Relaxed structures: Ca3Ag3AsP2

In Ca3Ag3AsP2, a fraction x of the As atoms was replaced by Sb. Every composition used one cell of 18 atoms with 2 of these sites, and the atoms and the lattice relaxed.

Ca3Ag3AsP2 (P-62m), relaxed in r2SCAN (our DFT code):
{"group": "P-62m", "cell": {"a": 7.097, "c": 8.418}, "sites": [["Ag", "3f", 0, 0.2435, 0], ["Ag", "3g", 0, 0.2534, 0.5], ["As", "2c", "1/3", "2/3", 0], ["Ca", "6i", 0, 0.5901, 0.254], ["P", "2d", "1/3", "2/3", 0.5], ["P", "2e", 0, 0, 0.2549]]}

Ca3Ag3AsP2 (P-62m), relaxed in PBEsol (our DFT code):
{"group": "P-62m", "cell": {"a": 6.994, "c": 8.335}, "sites": [["Ag", "3f", 0, 0.2434, 0], ["Ag", "3g", 0, 0.2529, 0.5], ["As", "2c", "1/3", "2/3", 0], ["Ca", "6i", 0, 0.5892, 0.2542], ["P", "2d", "1/3", "2/3", 0.5], ["P", "2e", 0, 0, 0.2548]]}

Ca3Ag3AsP2 (P-62m), relaxed in LDA (VASP):
{"group": "P-62m", "cell": {"a": 6.909, "c": 8.245}, "sites": [["Ag", "3f", 0, 0.2435, 0], ["Ag", "3g", 0, 0.2533, 0.5], ["As", "2c", "1/3", "2/3", 0], ["Ca", "6i", 0, 0.5887, 0.2541], ["P", "2d", "1/3", "2/3", 0.5], ["P", "2e", 0, 0, 0.2548]]}

Ca3Ag3AsP2 (P-62m), relaxed in r2SCAN+D3(BJ) (our DFT code):
{"group": "P-62m", "cell": {"a": 7.041, "c": 8.354}, "sites": [["Ag", "3f", 0, 0.2439, 0], ["Ag", "3g", 0, 0.2534, 0.5], ["As", "2c", "1/3", "2/3", 0], ["Ca", "6i", 0, 0.5894, 0.2539], ["P", "2d", "1/3", "2/3", 0.5], ["P", "2e", 0, 0, 0.2547]]}

Ca6Ag6SbAsP4 (P-6), relaxed in PBEsol (our DFT code):
{"group": "P-6", "cell": {"a": 7.054, "c": 8.43}, "sites": [["Ag", "3j", 0.433, 0.09, 0], ["Ag", "3k", 0.4113, 0.0813, 0.5], ["As", "1c", "1/3", "2/3", 0], ["Ca", "6l", 0.077, 0.7382, 0.2601], ["P", "1b", 0, 0, 0.5], ["P", "1d", "1/3", "2/3", 0.5], ["P", "2i", "2/3", "1/3", 0.259], ["Sb", "1a", 0, 0, 0]]}

Ca6Ag6SbAsP4 (P-6), relaxed in LDA (VASP):
{"group": "P-6", "cell": {"a": 6.97, "c": 8.338}, "sites": [["Ag", "3j", 0.4332, 0.09, 0], ["Ag", "3k", 0.4108, 0.0807, 0.5], ["As", "1c", "1/3", "2/3", 0], ["Ca", "6l", 0.0775, 0.7385, 0.2601], ["P", "1b", 0, 0, 0.5], ["P", "1d", "1/3", "2/3", 0.5], ["P", "2i", "2/3", "1/3", 0.259], ["Sb", "1a", 0, 0, 0]]}

Ca6Ag6SbAsP4 (P-6), relaxed in r2SCAN+D3(BJ) (our DFT code):
{"group": "P-6", "cell": {"a": 7.103, "c": 8.454}, "sites": [["Ag", "3j", 0.4323, 0.0897, 0], ["Ag", "3k", 0.4106, 0.0809, 0.5], ["As", "1c", "1/3", "2/3", 0], ["Ca", "6l", 0.0767, 0.7377, 0.2599], ["P", "1b", 0, 0, 0.5], ["P", "1d", "1/3", "2/3", 0.5], ["P", "2i", "2/3", "1/3", 0.2589], ["Sb", "1a", 0, 0, 0]]}

Ca3Ag3SbP2 (P-62m), relaxed in PBEsol (our DFT code):
{"group": "P-62m", "cell": {"a": 7.115, "c": 8.52}, "sites": [["Ag", "3f", 0, 0.2335, 0], ["Ag", "3g", 0, 0.2548, 0.5], ["Ca", "6i", 0, 0.5956, 0.2656], ["P", "2d", "1/3", "2/3", 0.5], ["P", "2e", 0, 0, 0.2634], ["Sb", "2c", "1/3", "2/3", 0]]}

Ca3Ag3SbP2 (P-62m), relaxed in LDA (VASP):
{"group": "P-62m", "cell": {"a": 7.03, "c": 8.424}, "sites": [["Ag", "3f", 0, 0.2333, 0], ["Ag", "3g", 0, 0.2554, 0.5], ["Ca", "6i", 0, 0.5952, 0.2657], ["P", "2d", "1/3", "2/3", 0.5], ["P", "2e", 0, 0, 0.2634], ["Sb", "2c", "1/3", "2/3", 0]]}

Ca3Ag3SbP2 (P-62m), relaxed in r2SCAN+D3(BJ) (our DFT code):
{"group": "P-62m", "cell": {"a": 7.164, "c": 8.551}, "sites": [["Ag", "3f", 0, 0.2339, 0], ["Ag", "3g", 0, 0.2552, 0.5], ["Ca", "6i", 0, 0.596, 0.2655], ["P", "2d", "1/3", "2/3", 0.5], ["P", "2e", 0, 0, 0.2632], ["Sb", "2c", "1/3", "2/3", 0]]}
